Relaxed structures: AlB5P6

Hydrostatic pressure was applied to AlB5P6. The atoms and the lattice relaxed at each pressure.

AlB5P6 (Amm2), unstable to distortion according to a learned potential, relaxed in r2SCAN+rVV10 (VASP):
{"group": "Amm2", "cell": {"a": 7.264, "b": 3.287, "c": 17.483}, "sites": [["Al", "2a", 0, 0, 0.3283], ["B", "2a", 0, 0, 0.0071], ["B", "2a", 0, 0, 0.6572], ["B", "2b", 0.5, 0, 0.002], ["B", "2b", 0.5, 0, 0.3355], ["B", "2b", 0.5, 0, 0.6683], ["P", "2a", 0, 0, 0.2044], ["P", "2a", 0, 0, 0.5544], ["P", "2a", 0, 0, 0.9046], ["P", "2b", 0.5, 0, 0.1126], ["P", "2b", 0.5, 0, 0.4461], ["P", "2b", 0.5, 0, 0.7794]]}

AlB5P6 (Amm2), unstable to distortion according to a learned potential, relaxed in LDA (CP2K):
{"group": "Amm2", "cell": {"a": 6.976, "b": 3.264, "c": 17.366}, "sites": [["Al", "2a", 0, 0, 0.3282], ["B", "2a", 0, 0, 0.0072], ["B", "2a", 0, 0, 0.6573], ["B", "2b", 0.5, 0, 0.002], ["B", "2b", 0.5, 0, 0.3356], ["B", "2b", 0.5, 0, 0.6684], ["P", "2a", 0, 0, 0.2042], ["P", "2a", 0, 0, 0.5544], ["P", "2a", 0, 0, 0.9047], ["P", "2b", 0.5, 0, 0.1126], ["P", "2b", 0.5, 0, 0.4461], ["P", "2b", 0.5, 0, 0.7793]]}

AlB5P6 (Amm2), at 1.5 GPa, relaxed in rev-vdW-DF2 (VASP):
{"group": "Amm2", "cell": {"a": 6.765, "b": 3.287, "c": 17.507}, "sites": [["Al", "2a", 0, 0, 0.6719], ["B", "2a", 0, 0, 0.3429], ["B", "2a", 0, 0, 0.9928], ["B", "2b", 0.5, 0, 0.3317], ["B", "2b", 0.5, 0, 0.6643], ["B", "2b", 0.5, 0, 0.9979], ["P", "2a", 0, 0, 0.0951], ["P", "2a", 0, 0, 0.4456], ["P", "2a", 0, 0, 0.7959], ["P", "2b", 0.5, 0, 0.2206], ["P", "2b", 0.5, 0, 0.5538], ["P", "2b", 0.5, 0, 0.8874]]}

AlB5P6 (Amm2), at 1.5 GPa, relaxed in r2SCAN+rVV10 (VASP):
{"group": "Amm2", "cell": {"a": 6.945, "b": 3.276, "c": 17.437}, "sites": [["Al", "2a", 0, 0, 0.6719], ["B", "2a", 0, 0, 0.3429], ["B", "2a", 0, 0, 0.993], ["B", "2b", 0.5, 0, 0.3316], ["B", "2b", 0.5, 0, 0.6643], ["B", "2b", 0.5, 0, 0.9979], ["P", "2a", 0, 0, 0.0954], ["P", "2a", 0, 0, 0.4457], ["P", "2a", 0, 0, 0.7958], ["P", "2b", 0.5, 0, 0.2205], ["P", "2b", 0.5, 0, 0.5537], ["P", "2b", 0.5, 0, 0.8873]]}

AlB5P6 (Amm2), at 1.5 GPa, relaxed in LDA (CP2K):
{"group": "Amm2", "cell": {"a": 6.681, "b": 3.252, "c": 17.328}, "sites": [["Al", "2a", 0, 0, 0.6721], ["B", "2a", 0, 0, 0.3429], ["B", "2a", 0, 0, 0.9929], ["B", "2b", 0.5, 0, 0.3316], ["B", "2b", 0.5, 0, 0.6642], ["B", "2b", 0.5, 0, 0.9978], ["P", "2a", 0, 0, 0.0952], ["P", "2a", 0, 0, 0.4457], ["P", "2a", 0, 0, 0.7961], ["P", "2b", 0.5, 0, 0.2206], ["P", "2b", 0.5, 0, 0.5537], ["P", "2b", 0.5, 0, 0.8873]]}

AlB5P6 (Amm2), at 3 GPa, relaxed in rev-vdW-DF2 (VASP):
{"group": "Amm2", "cell": {"a": 6.545, "b": 3.272, "c": 17.477}, "sites": [["Al", "2a", 0, 0, 0.6728], ["B", "2a", 0, 0, 0.3435], ["B", "2a", 0, 0, 0.9933], ["B", "2b", 0.5, 0, 0.3312], ["B", "2b", 0.5, 0, 0.6636], ["B", "2b", 0.5, 0, 0.9973], ["P", "2a", 0, 0, 0.0953], ["P", "2a", 0, 0, 0.4461], ["P", "2a", 0, 0, 0.7966], ["P", "2b", 0.5, 0, 0.2201], ["P", "2b", 0.5, 0, 0.5532], ["P", "2b", 0.5, 0, 0.8869]]}

AlB5P6 (Amm2), at 3 GPa, relaxed in r2SCAN+rVV10 (VASP):
{"group": "Amm2", "cell": {"a": 6.726, "b": 3.265, "c": 17.398}, "sites": [["Al", "2a", 0, 0, 0.328], ["B", "2a", 0, 0, 0.007], ["B", "2a", 0, 0, 0.657], ["B", "2b", 0.5, 0, 0.0022], ["B", "2b", 0.5, 0, 0.3358], ["B", "2b", 0.5, 0, 0.6684], ["P", "2a", 0, 0, 0.2041], ["P", "2a", 0, 0, 0.5543], ["P", "2a", 0, 0, 0.9047], ["P", "2b", 0.5, 0, 0.1127], ["P", "2b", 0.5, 0, 0.4463], ["P", "2b", 0.5, 0, 0.7795]]}

AlB5P6 (Amm2), at 3 GPa, relaxed in LDA (CP2K):
{"group": "Amm2", "cell": {"a": 6.47, "b": 3.24, "c": 17.3}, "sites": [["Al", "2a", 0, 0, 0.6734], ["B", "2a", 0, 0, 0.3439], ["B", "2a", 0, 0, 0.9937], ["B", "2b", 0.5, 0, 0.3306], ["B", "2b", 0.5, 0, 0.6632], ["B", "2b", 0.5, 0, 0.9968], ["P", "2a", 0, 0, 0.0959], ["P", "2a", 0, 0, 0.4466], ["P", "2a", 0, 0, 0.7971], ["P", "2b", 0.5, 0, 0.2197], ["P", "2b", 0.5, 0, 0.5528], ["P", "2b", 0.5, 0, 0.8864]]}

AlB5P6 (Amm2), at 6 GPa, relaxed in rev-vdW-DF2 (VASP):
{"group": "Amm2", "cell": {"a": 6.254, "b": 3.254, "c": 17.402}, "sites": [["Al", "2a", 0, 0, 0.3266], ["B", "2a", 0, 0, 0.0065], ["B", "2a", 0, 0, 0.6562], ["B", "2b", 0.5, 0, 0.0031], ["B", "2b", 0.5, 0, 0.3369], ["B", "2b", 0.5, 0, 0.6691], ["P", "2a", 0, 0, 0.203], ["P", "2a", 0, 0, 0.5536], ["P", "2a", 0, 0, 0.9046], ["P", "2b", 0.5, 0, 0.1133], ["P", "2b", 0.5, 0, 0.4471], ["P", "2b", 0.5, 0, 0.7801]]}

AlB5P6 (Amm2), at 6 GPa, relaxed in r2SCAN+rVV10 (VASP):
{"group": "Amm2", "cell": {"a": 6.408, "b": 3.244, "c": 17.337}, "sites": [["Al", "2a", 0, 0, 0.6728], ["B", "2a", 0, 0, 0.3434], ["B", "2a", 0, 0, 0.9932], ["B", "2b", 0.5, 0, 0.3313], ["B", "2b", 0.5, 0, 0.6636], ["B", "2b", 0.5, 0, 0.9974], ["P", "2a", 0, 0, 0.0953], ["P", "2a", 0, 0, 0.446], ["P", "2a", 0, 0, 0.7964], ["P", "2b", 0.5, 0, 0.2202], ["P", "2b", 0.5, 0, 0.5533], ["P", "2b", 0.5, 0, 0.8871]]}

AlB5P6 (Amm2), at 6 GPa, relaxed in LDA (CP2K):
{"group": "Amm2", "cell": {"a": 6.174, "b": 3.223, "c": 17.235}, "sites": [["Al", "2a", 0, 0, 0.6746], ["B", "2a", 0, 0, 0.345], ["B", "2a", 0, 0, 0.9946], ["B", "2b", 0.5, 0, 0.3296], ["B", "2b", 0.5, 0, 0.662], ["B", "2b", 0.5, 0, 0.9957], ["P", "2a", 0, 0, 0.0966], ["P", "2a", 0, 0, 0.4476], ["P", "2a", 0, 0, 0.7983], ["P", "2b", 0.5, 0, 0.2187], ["P", "2b", 0.5, 0, 0.5518], ["P", "2b", 0.5, 0, 0.8855]]}
